Relaxed structures: Pb2CdSn3Te6

A uniaxial stress strained Pb2CdSn3Te6 along [110]. Positive strain is tensile. The atoms and the rest of the lattice relaxed, so that the only stress is the imposed one.

Pb2CdSn3Te6 (P4/mmm), -1% uniaxial strain along [110], relaxed in PBEsol (Quantum ESPRESSO):
{"group": "Cmmm", "cell": {"a": 6.23, "b": 6.294, "c": 18.823}, "sites": [["Cd", "2d", 0, 0, 0.5], ["Pb", "4k", 0, 0, 0.1699], ["Sn", "2b", 0, 0.5, 0], ["Sn", "4l", 0, 0.5, 0.3368], ["Te", "2a", 0, 0, 0], ["Te", "2c", 0, 0.5, 0.5], ["Te", "4k", 0, 0, 0.3413], ["Te", "4l", 0, 0.5, 0.1679]]}

Pb2CdSn3Te6 (P4/mmm), -0.5% uniaxial strain along [110], relaxed in PBEsol (Quantum ESPRESSO):
{"group": "Cmmm", "cell": {"a": 6.262, "b": 6.293, "c": 18.819}, "sites": [["Cd", "2d", 0, 0, 0.5], ["Pb", "4k", 0, 0, 0.1698], ["Sn", "2b", 0, 0.5, 0], ["Sn", "4l", 0, 0.5, 0.337], ["Te", "2a", 0, 0, 0], ["Te", "2c", 0, 0.5, 0.5], ["Te", "4k", 0, 0, 0.3413], ["Te", "4l", 0, 0.5, 0.1679]]}

Pb2CdSn3Te6 (P4/mmm), +0.5% uniaxial strain along [110], relaxed in PBEsol (Quantum ESPRESSO):
{"group": "Cmmm", "cell": {"a": 6.296, "b": 6.325, "c": 18.791}, "sites": [["Cd", "2d", 0, 0, 0.5], ["Pb", "4k", 0, 0, 0.1698], ["Sn", "2b", 0, 0.5, 0], ["Sn", "4l", 0, 0.5, 0.3375], ["Te", "2a", 0, 0, 0], ["Te", "2c", 0, 0.5, 0.5], ["Te", "4k", 0, 0, 0.3419], ["Te", "4l", 0, 0.5, 0.1681]]}

Pb2CdSn3Te6 (P4/mmm), +1% uniaxial strain along [110], relaxed in PBEsol (Quantum ESPRESSO):
{"group": "Cmmm", "cell": {"a": 6.296, "b": 6.356, "c": 18.782}, "sites": [["Cd", "2d", 0, 0, 0.5], ["Pb", "4k", 0, 0, 0.1697], ["Sn", "2b", 0, 0.5, 0], ["Sn", "4l", 0, 0.5, 0.3376], ["Te", "2a", 0, 0, 0], ["Te", "2c", 0, 0.5, 0.5], ["Te", "4k", 0, 0, 0.3421], ["Te", "4l", 0, 0.5, 0.1681]]}

Pb2CdSn3Te6 (P4/mmm), +1% uniaxial strain along [110], other dimensions held, relaxed in PBEsol (Quantum ESPRESSO):
{"group": "Cmmm", "cell": {"a": 6.293, "b": 6.356, "c": 18.807}, "sites": [["Cd", "2d", 0, 0, 0.5], ["Pb", "4k", 0, 0, 0.1697], ["Sn", "2b", 0, 0.5, 0], ["Sn", "4l", 0, 0.5, 0.3376], ["Te", "2a", 0, 0, 0], ["Te", "2c", 0, 0.5, 0.5], ["Te", "4k", 0, 0, 0.3421], ["Te", "4l", 0, 0.5, 0.1681]]}
